Relaxed structures: Hf2ZrS3Se3

In Hf2ZrS3Se3, every Hf atom was replaced by Ti, Ge or Sn. Each began in the structure of Hf2ZrS3Se3, and the atoms and the lattice relaxed within its symmetry.

Hf2ZrS3Se3 (Cm), relaxed in r2SCAN+D3(BJ) (VASP):
{"group": "Cm", "cell": {"a": 13.667, "b": 3.693, "c": 8.868, "beta": 105.88}, "sites": [["Hf", "2a", 0.1663, 0.5, 0.335], ["Hf", "2a", 0.3297, 0, 0.6686], ["S", "2a", 0.144, 0, 0.522], ["S", "2a", 0.1891, 0, 0.1503], ["S", "2a", 0.3086, 0.5, 0.8514], ["Se", "2a", 0.0315, 0.5, 0.8016], ["Se", "2a", 0.3641, 0.5, 0.4711], ["Se", "2a", 0.4668, 0, 0.1995], ["Zr", "2a", 0.4999, 0.5, 0.0006]]}

ZrTi2S3Se3 (Cm), relaxed in rev-vdW-DF2 (VASP):
{"group": "Cm", "cell": {"a": 13.291, "b": 3.535, "c": 8.611, "beta": 107.05}, "sites": [["S", "2a", 0.1432, 0, 0.5201], ["S", "2a", 0.1956, 0, 0.1564], ["S", "2a", 0.3027, 0.5, 0.8455], ["Se", "2a", 0.0314, 0.5, 0.7889], ["Se", "2a", 0.3653, 0.5, 0.4728], ["Se", "2a", 0.467, 0, 0.2114], ["Ti", "2a", 0.1699, 0.5, 0.3379], ["Ti", "2a", 0.3247, 0, 0.6663], ["Zr", "2a", 0.0002, 0, 0.0007]]}

ZrGe2S3Se3 (Cm), relaxed in rev-vdW-DF2 (VASP):
{"group": "Cm", "cell": {"a": 13.837, "b": 3.508, "c": 8.721, "beta": 105.63}, "sites": [["Ge", "2a", 0.1661, 0.5, 0.3344], ["Ge", "2a", 0.3101, 0, 0.6624], ["S", "2a", 0.1394, 0, 0.5221], ["S", "2a", 0.1938, 0, 0.158], ["S", "2a", 0.3114, 0.5, 0.8569], ["Se", "2a", 0.0414, 0.5, 0.7895], ["Se", "2a", 0.3564, 0.5, 0.4825], ["Se", "2a", 0.4735, 0, 0.2062], ["Zr", "2a", 0.0079, 0, 0.988]]}

ZrSn2S3Se3 (Cm), relaxed in r2SCAN+D3(BJ) (VASP):
{"group": "Cm", "cell": {"a": 13.864, "b": 3.734, "c": 8.897, "beta": 105.37}, "sites": [["S", "2a", 0.1421, 0, 0.5245], ["S", "2a", 0.1891, 0, 0.1463], ["S", "2a", 0.3096, 0.5, 0.8565], ["Se", "2a", 0.0338, 0.5, 0.803], ["Se", "2a", 0.3623, 0.5, 0.4708], ["Se", "2a", 0.4661, 0, 0.1967], ["Sn", "2a", 0.164, 0.5, 0.3344], ["Sn", "2a", 0.3304, 0, 0.6691], ["Zr", "2a", 0.0025, 0, 0.9988]]}

ZrSn2S3Se3 (Cm), relaxed in rev-vdW-DF2 (VASP):
{"group": "Cm", "cell": {"a": 13.785, "b": 3.751, "c": 8.832, "beta": 104.31}, "sites": [["S", "2a", 0.1387, 0, 0.5273], ["S", "2a", 0.1907, 0, 0.1418], ["S", "2a", 0.3097, 0.5, 0.8642], ["Se", "2a", 0.0367, 0.5, 0.7997], ["Se", "2a", 0.3639, 0.5, 0.4693], ["Se", "2a", 0.4636, 0, 0.1959], ["Sn", "2a", 0.163, 0.5, 0.3337], ["Sn", "2a", 0.3287, 0, 0.6711], ["Zr", "2a", 0.0048, 0, 0.997]]}

ZrTi2S3Se3 (Cm), held on the lattice of Hf2ZrS3Se3, relaxed in r2SCAN+D3(BJ) (VASP):
{"group": "Cm", "cell": {"a": 13.664, "b": 3.695, "c": 8.865, "beta": 105.88}, "sites": [["S", "2a", 0.1497, 0, 0.5162], ["S", "2a", 0.1895, 0, 0.1615], ["S", "2a", 0.3088, 0.5, 0.8393], ["Se", "2a", 0.0243, 0.5, 0.7958], ["Se", "2a", 0.3587, 0.5, 0.4765], ["Se", "2a", 0.4742, 0, 0.2065], ["Ti", "2a", 0.1707, 0.5, 0.3373], ["Ti", "2a", 0.3237, 0, 0.666], ["Zr", "2a", 0.0003, 0, 0.001]]}

ZrTi2S3Se3 (Cm), held on the lattice of Hf2ZrS3Se3, relaxed in rev-vdW-DF2 (VASP):
{"group": "Cm", "cell": {"a": 13.596, "b": 3.685, "c": 8.82, "beta": 105.72}, "sites": [["S", "2a", 0.148, 0, 0.5172], ["S", "2a", 0.191, 0, 0.1603], ["S", "2a", 0.3078, 0.5, 0.841], ["Se", "2a", 0.0257, 0.5, 0.7932], ["Se", "2a", 0.3606, 0.5, 0.4751], ["Se", "2a", 0.4725, 0, 0.2082], ["Ti", "2a", 0.1713, 0.5, 0.3375], ["Ti", "2a", 0.3224, 0, 0.6665], ["Zr", "2a", 0.0008, 0, 0.0011]]}
